Computed properties of NbZrTi2O8 (P422)

This crystal was derived from HfZrTi2O8 (P222; itself made from HfO2 by substitution) by replacing Hf by Nb.

Method
VASP relaxed the cell in r2SCAN, with PBE PAW potentials (O, Ti_sv, Zr_sv, Nb_sv), a 520 eV cutoff, Gaussian smearing of 0.1 eV. That geometry also served for the hybrid HSE06 (VASP). A copy was also relaxed with PBEsol (VASP).

Computing times, on virtual CPUs of a shared Intel Xeon server
Method | k-points | One run
r2SCAN (VASP) | 6×6×6 | not given
PBEsol (VASP) | 6×6×6 | not given
TM (VASP) | 6×6×6 | not given
MN15 (VASP) | 3×3×3 | not given
HSE06 (VASP) | 6×6×6 | not given
PBEsol+DMFT (w2dynamics) | 8×8×8 | 18 min on 8 CPUs
One run is the wall time to compute the 12-atom cell from scratch, at fixed geometry with those k-points, plus any analysis of its bands, orbitals and charges, which differs between methods. HSE06 (VASP) takes its exact exchange from every second k-point along each axis. Semilocal runs correct the energies, forces and stresses of MN15 (VASP) for a coarse k-mesh, and a single run's time leaves them out. DMFT's k-points and times are for primitive cells, which can have fewer atoms, and one run covers its bands and all the iterations of its loop.

A machine-learned potential finds that this structure, once disturbed, distorts and gains at least 14 meV per atom. The spins were started parallel, and another order may lie lower.

Structure
data_NbZrTi2O8
_symmetry_space_group_name_H-M 'P422'
_symmetry_Int_Tables_number 89
_cell_length_a 5.069
_cell_length_b 5.069
_cell_length_c 4.845
_cell_angle_alpha 90
_cell_angle_beta 90
_cell_angle_gamma 90
loop_
_atom_site_label
_atom_site_fract_x
_atom_site_fract_y
_atom_site_fract_z
O1 0.3077 0.1959 0.2577
Ti1 0 0.5 0
Zr1 0 0 0.5
Nb1 0.5 0.5 0.5

Zr has 8 O at 2.19 Å; Ti has 4 O at 1.87 Å; Nb has 8 O at 2.17 Å.

Properties
Property | r2SCAN | HSE06 | PBEsol
Band gap (eV) | 0.21 | 1.47 | 0.00
Formation energy (eV/atom) | −3.280 | n/a | −3.071
Spin moment per atom (μB) | 0.08 | 0.08 | 0.08
Volume per atom (Å³) | 10.38 | n/a | 10.17

The r2SCAN gap is so narrow that the bands may be crossed or inverted. Dynamical mean-field theory (PBEsol+DMFT in w2dynamics; U = 3.1 eV and J = 0.48 eV on Nb d; a static U of 8 eV on O p) describes the paramagnet at 600 K. Such results depend on U and J, and a gap is typically 0.6 eV off. The paramagnet is an insulator, whose states are 80% Nb d just below the gap and 13% just above. It has a gap of about 0.5 eV and unscreened d moments of up to 0.9 μB.

Stability
At 0 K, the machine-learned potential SevenNet-l3i5 finds it unstable, with imaginary vibration at the zone centre (down to 68i cm⁻¹).